SrPdSi (P63/mmc)

SrPdSi was modelled from SrAgSi (P63/mmc) by replacing Ag by Pd.

Method
Our DFT code relaxed the cell in r2SCAN, with our DFT code's soft PAW datasets, plane waves to 500 eV, Gaussian smearing of 0.1 eV. A copy was also relaxed with the hybrid HSE06 (our DFT code).

Computing times, on virtual CPUs of a shared AMD EPYC server
Method | k-points | One run
r2SCAN (our DFT code) | 10×10×4 | 37 s on 1 CPU
SCAN (GPAW) | 10×10×4 | not given
HSE06 (our DFT code) | 8×8×3 | 46 s on 2 CPUs
One run is the wall time to compute the 6-atom cell from scratch, at fixed geometry with those k-points, plus any analysis of its bands, orbitals and charges, which differs between methods.

The plasma energy is the unscreened one, from the bands' slopes on the Fermi surface, which was sampled on a fine grid of its own, and not on the k-mesh. It is not the plasmon's energy, which is shifted by transitions between bands. Among metals that have been measured, Drude fits to optical data mostly come within 10% of such values for simple and noble metals. They are up to about 40% lower for transition metals and their compounds, and lower still for strongly correlated ones. The mean over directions is a root mean square, and can be far from the value in any one direction: here the values in the basal plane and along c differ by a factor of up to 3.7. The product ρλ of resistivity and mean free path follows from the Fermi surface alone, which was sampled on a fine grid of its own, and not on the k-mesh. It assumes one mean free path λ for all electrons, and gives neither ρ nor λ by itself. The smaller it is, the less resistivity a thin film's or wire's surfaces add. As a guide to real films it is rough: among metals that have been measured, fits to resistivity against thickness match it for some, and are larger for most, at times tenfold. The mean over directions is a harmonic one, and can be far from the value in any one direction: here the values in the basal plane and along c differ by a factor of up to 7.4. HSE06 tends to make a metal's bands too wide and its moments too large, so a GGA is often nearer to measurement.

Structure
data_SrPdSi
_symmetry_space_group_name_H-M 'P63/mmc'
_symmetry_Int_Tables_number 194
_cell_length_a 4.152
_cell_length_b 4.152
_cell_length_c 9.492
_cell_angle_alpha 90
_cell_angle_beta 90
_cell_angle_gamma 120
loop_
_atom_site_label
_atom_site_fract_x
_atom_site_fract_y
_atom_site_fract_z
Si1 0.6667 0.3333 0.25
Sr1 0 0 0
Pd1 0.3333 0.6667 0.25

Properties
Formation energy (eV/atom): r2SCAN gives −0.703, HSE06 gives −0.688
Volume per atom (Å³): r2SCAN gives 23.61, HSE06 gives 23.76
Drude plasma energy (mean over directions), in eV: r2SCAN gives 5.46
Resistivity times mean free path, ρλ (mean over directions), in 10⁻¹⁶ Ω m²: r2SCAN gives 10.2

It has no band gap in r2SCAN. It has none in HSE06 either.

Experiment
A sample of this composition has been made, with a cell that fits P213 (quoted by Shen et al., 2023).

Stability
At 0 K, r2SCAN finds no imaginary vibration at the zone centre, though HSE06 finds it unstable against strain.